Relaxed structures: Ge3Si11

In Ge3Si11, one Si atom in 33 (site 1 of 11) was replaced by Al, Ga or As. All runs used one cell of 42 atoms, in which the atoms and the lattice relaxed.

Ge3Si11 (R3m), relaxed in PBEsol (GPAW):
{"group": "R3m", "cell": {"a": 3.882, "c": 66.524}, "sites": [["Ge", "3a", 0, 0, 0.25], ["Ge", "3a", 0, 0, 0.6787], ["Ge", "3a", 0, 0, 0.8212], ["Si", "3a", 0, 0, 0.0714], ["Si", "3a", 0, 0, 0.1068], ["Si", "3a", 0, 0, 0.2138], ["Si", "3a", 0, 0, 0.3578], ["Si", "3a", 0, 0, 0.3931], ["Si", "3a", 0, 0, 0.5003], ["Si", "3a", 0, 0, 0.5356], ["Si", "3a", 0, 0, 0.6425], ["Si", "3a", 0, 0, 0.785], ["Si", "3a", 0, 0, 0.929], ["Si", "3a", 0, 0, 0.9644]]}

Al substituting for Si (site 1 of 11) in Ge3Si11 (R3m), 1 in 33, relaxed in PBEsol (GPAW):
42
Lattice="-5.8406 3.3721 0.0017 5.8406 3.372 -0.0034 -1.9371 -1.1184 -22.1793" pbc="T T T"
Ge -0.01 0.014 -21.369
Ge -1.925 3.385 -21.37
Ge 1.954 3.357 -21.37
Si -1.95 1.135 -20.539
Si -3.886 4.488 -20.539
Si 0.018 4.507 -20.542
Si -1.946 1.131 -18.187
Si -3.887 4.493 -18.187
Si 0.011 4.503 -18.189
Si -3.888 2.251 -17.414
Si 0.007 2.252 -17.433
Si 3.9 2.252 -17.434
Si -3.889 2.251 -15.056
Si 0.007 2.251 -15.07
Si 3.9 2.253 -15.071
Si 0.005 0.005 -14.306
Si -1.939 3.377 -14.313
Si 1.953 3.374 -14.308
Ge 0.004 0.004 -11.893
Ge -1.94 3.376 -11.904
Ge 1.952 3.374 -11.895
Si -1.942 1.132 -11.08
Si -3.885 4.497 -11.08
Si 0.004 4.498 -11.082
Si -1.943 1.134 -8.726
Si -3.883 4.495 -8.726
Si -0.001 4.496 -8.727
Si -3.898 2.246 -7.97
Si 0.015 2.245 -7.973
Si 3.899 2.262 -7.975
Ge -3.893 2.248 -5.556
Ge 0.007 2.248 -5.56
Ge 3.898 2.254 -5.562
Si -1.941 3.375 -4.779
Si 0.004 0.003 -4.715
Si 1.951 3.374 -4.717
Si 0 0.001 -2.344
Al -1.947 3.372 -2.348
Si 1.948 3.372 -2.346
Si -1.946 1.063 -1.594
Si 1.895 1.156 -1.595
Si 0.055 4.528 -1.597

Ga substituting for Si (site 1 of 11) in Ge3Si11 (R3m), 1 in 33, relaxed in PBEsol (GPAW):
42
Lattice="-5.8361 3.3695 0.0017 5.8361 3.3695 -0.0034 -1.9355 -1.1175 -22.1645" pbc="T T T"
Ge -0.007 0.012 -21.361
Ge -1.926 3.381 -21.362
Ge 1.952 3.357 -21.363
Si -1.947 1.133 -20.532
Si -3.883 4.486 -20.532
Si 0.017 4.502 -20.535
Si -1.944 1.13 -18.18
Si -3.884 4.49 -18.18
Si 0.011 4.499 -18.182
Si -3.885 2.25 -17.408
Si 0.007 2.25 -17.424
Si 3.897 2.251 -17.426
Si 0.007 2.249 -15.061
Si 3.897 2.251 -15.063
Si -3.886 2.249 -15.049
Si 0.005 0.005 -14.298
Si -1.938 3.374 -14.304
Si 1.952 3.372 -14.299
Ge 0.005 0.004 -11.885
Ge -1.939 3.373 -11.893
Ge 1.951 3.372 -11.887
Si -1.94 1.13 -11.07
Si -3.882 4.494 -11.07
Si 0.004 4.495 -11.072
Si -1.941 1.132 -8.716
Si -3.881 4.492 -8.716
Si 0 4.493 -8.717
Si -3.893 2.245 -7.958
Si 0.013 2.245 -7.961
Si 3.896 2.258 -7.963
Ge 3.895 2.248 -5.551
Ge -3.886 2.249 -5.545
Ge 0.004 2.249 -5.549
Si 0.004 0.003 -4.709
Si -1.94 3.373 -4.75
Si 1.95 3.372 -4.71
Si 0 0 -2.341
Ga -1.946 3.369 -2.344
Si 1.946 3.369 -2.343
Si -1.944 1.084 -1.601
Si 1.912 1.144 -1.603
Si 0.036 4.514 -1.604

As substituting for Si (site 1 of 11) in Ge3Si11 (R3m), 1 in 33, relaxed in PBEsol (GPAW):
42
Lattice="-5.8299 3.3595 0.0002 5.8355 3.3691 -0.0003 -1.9442 -1.1225 -22.1415" pbc="T T T"
Ge -5.824 3.359 -21.319
Ge -1.942 3.362 -21.323
Ge 1.949 3.371 -21.32
Si -1.942 1.12 -20.508
Si 1.946 1.124 -20.508
Si 0.003 4.485 -20.509
Si -1.942 1.12 -18.159
Si 1.945 1.124 -18.159
Si 0.004 4.486 -18.157
Si -3.887 2.239 -17.399
Si 0 2.242 -17.397
Si 3.889 2.245 -17.397
Si -3.886 2.24 -15.041
Si 0.002 2.243 -15.042
Si 3.891 2.246 -15.042
Si -0.002 -0.001 -14.284
Si -1.942 3.362 -14.283
Si 1.945 3.365 -14.284
Ge 0 0.001 -11.876
Ge -1.941 3.363 -11.874
Ge 1.948 3.366 -11.876
Si -1.945 1.118 -11.055
Si 1.943 1.123 -11.055
Si 0.004 4.486 -11.056
Si -1.943 1.119 -8.706
Si 1.945 1.124 -8.706
Si 0.005 4.486 -8.705
Si -0.003 2.244 -7.951
Si -1.941 5.601 -7.951
Si -3.884 2.241 -7.95
Ge -3.895 2.235 -5.538
Ge 0.015 2.239 -5.542
Ge 3.893 2.259 -5.542
Si -1.939 3.364 -4.77
Si -0.001 0.002 -4.722
Si 1.948 3.364 -4.723
Si -0.001 0.008 -2.389
As -1.937 3.365 -2.35
Si 1.953 3.361 -2.389
Si -1.945 1.048 -1.574
Si 1.882 1.157 -1.574
Si 0.073 4.526 -1.58
